Relaxed structures: ZrSi

The crystal structure of ZrSi was changed from Pnma to wurtzite, zinc blende or Cmmm. The composition was held, and the atoms and the lattice relaxed within each structure's symmetry.

ZrSi (P63/mmc), relaxed in PBEsol (VASP):
{"group": "P6_3/mmc", "cell": {"a": 4.588, "c": 5.25}, "sites": [["Si", "2c", "1/3", "2/3", 0.25], ["Zr", "2d", "1/3", "2/3", 0.75]]}

ZrSi (F-43m), unstable to distortion according to a learned potential, relaxed in PBEsol (VASP):
{"group": "F-43m", "cell": {"a": 6.015}, "sites": [["Si", "4d", 0.25, 0.25, 0.75], ["Zr", "4a", 0, 0, 0]]}
